Relaxed structures: CrRh3

In CrRh3, one Rh atom in 27 (next to 3 Cr and 9 Rh) was replaced by Ni or Cu. All runs used one cell of 36 atoms, in which the atoms and the lattice relaxed.

CrRh3 (P-6m2), relaxed in HSE06:
{"group": "P-6m2", "cell": {"a": 2.648, "c": 8.518}, "sites": [["Cr", "1a", 0, 0, 0], ["Rh", "1b", 0, 0, 0.5], ["Rh", "2h", "1/3", "2/3", 0.2316]]}

CrRh3 (P-6m2), relaxed in HISS:
{"group": "P-6m2", "cell": {"a": 2.632, "c": 8.524}, "sites": [["Cr", "1a", 0, 0, 0], ["Rh", "1b", 0, 0, 0.5], ["Rh", "2h", "1/3", "2/3", 0.231]]}

Ni substituting for Rh (next to 3 Cr and 9 Rh) in CrRh3 (P-6m2), 1 in 27, relaxed in r2SCAN:
{"group": "P3m1", "cell": {"a": 7.993, "c": 8.51}, "sites": [["Cr", "3d", 0.2192, 0.1096, 0.0011], ["Cr", "3d", 0.2226, 0.4451, 0.9994], ["Cr", "3d", 0.5556, 0.1112, 0.0007], ["Ni", "1a", 0, 0, 0.2369], ["Rh", "1a", 0, 0, 0.7646], ["Rh", "1b", "1/3", "2/3", 0.2342], ["Rh", "1b", "1/3", "2/3", 0.7651], ["Rh", "1c", "2/3", "1/3", 0.2351], ["Rh", "1c", "2/3", "1/3", 0.7681], ["Rh", "3d", 0.2199, 0.1099, 0.4971], ["Rh", "3d", 0.2225, 0.4449, 0.4997], ["Rh", "3d", 0.5562, 0.1124, 0.5004], ["Rh", "6e", 0.0005, 0.3319, 0.2336], ["Rh", "6e", 0.333, 0.0003, 0.7664]]}

Cu substituting for Rh (next to 3 Cr and 9 Rh) in CrRh3 (P-6m2), 1 in 27, relaxed in r2SCAN:
{"group": "P3m1", "cell": {"a": 8.001, "c": 8.515}, "sites": [["Cr", "3d", 0.2205, 0.1102, 0.9994], ["Cr", "3d", 0.2227, 0.4455, 0.999], ["Cr", "3d", 0.5558, 0.1115, 0.0007], ["Cu", "1a", 0, 0, 0.2428], ["Rh", "1a", 0, 0, 0.7637], ["Rh", "1b", "1/3", "2/3", 0.2345], ["Rh", "1b", "1/3", "2/3", 0.7647], ["Rh", "1c", "2/3", "1/3", 0.2353], ["Rh", "1c", "2/3", "1/3", 0.7687], ["Rh", "3d", 0.2216, 0.1108, 0.4983], ["Rh", "3d", 0.2222, 0.4443, 0.4992], ["Rh", "3d", 0.5561, 0.1123, 0.5005], ["Rh", "6e", 0.0006, 0.3332, 0.2334], ["Rh", "6e", 0.3331, 0.0001, 0.7664]]}

Cu substituting for Rh (next to 3 Cr and 9 Rh) in CrRh3 (P-6m2), 1 in 27, relaxed in PBEsol:
{"group": "P3m1", "cell": {"a": 7.966, "c": 8.466}, "sites": [["Cr", "3d", 0.2209, 0.1105, 0.9994], ["Cr", "3d", 0.2226, 0.4451, 0.9992], ["Cr", "3d", 0.5557, 0.1114, 0.0006], ["Cu", "1a", 0, 0, 0.2423], ["Rh", "1a", 0, 0, 0.7629], ["Rh", "1b", "1/3", "2/3", 0.2353], ["Rh", "1b", "1/3", "2/3", 0.7639], ["Rh", "1c", "2/3", "1/3", 0.2363], ["Rh", "1c", "2/3", "1/3", 0.7673], ["Rh", "3d", 0.2216, 0.1108, 0.4985], ["Rh", "3d", 0.2221, 0.4443, 0.4993], ["Rh", "3d", 0.556, 0.112, 0.5005], ["Rh", "6e", 0.0006, 0.3334, 0.2346], ["Rh", "6e", 0.3331, 0.0001, 0.7653]]}

Cu substituting for Rh (next to 3 Cr and 9 Rh) in CrRh3 (P-6m2), 1 in 27, relaxed in HSE06:
{"group": "P3m1", "cell": {"a": 7.938, "c": 8.507}, "sites": [["Cr", "3d", 0.2192, 0.1096, 0.9989], ["Cr", "3d", 0.2237, 0.4473, 0.9987], ["Cr", "3d", 0.5564, 0.1128, 0.0011], ["Cu", "1a", 0, 0, 0.2441], ["Rh", "1a", 0, 0, 0.7649], ["Rh", "1b", "1/3", "2/3", 0.2339], ["Rh", "1b", "1/3", "2/3", 0.7661], ["Rh", "1c", "2/3", "1/3", 0.2341], ["Rh", "1c", "2/3", "1/3", 0.7705], ["Rh", "3d", 0.2217, 0.4434, 0.499], ["Rh", "3d", 0.2231, 0.1116, 0.4984], ["Rh", "3d", 0.5558, 0.1116, 0.5003], ["Rh", "6e", 0.0007, 0.3336, 0.2306], ["Rh", "6e", 0.3333, 0.0001, 0.7689]]}
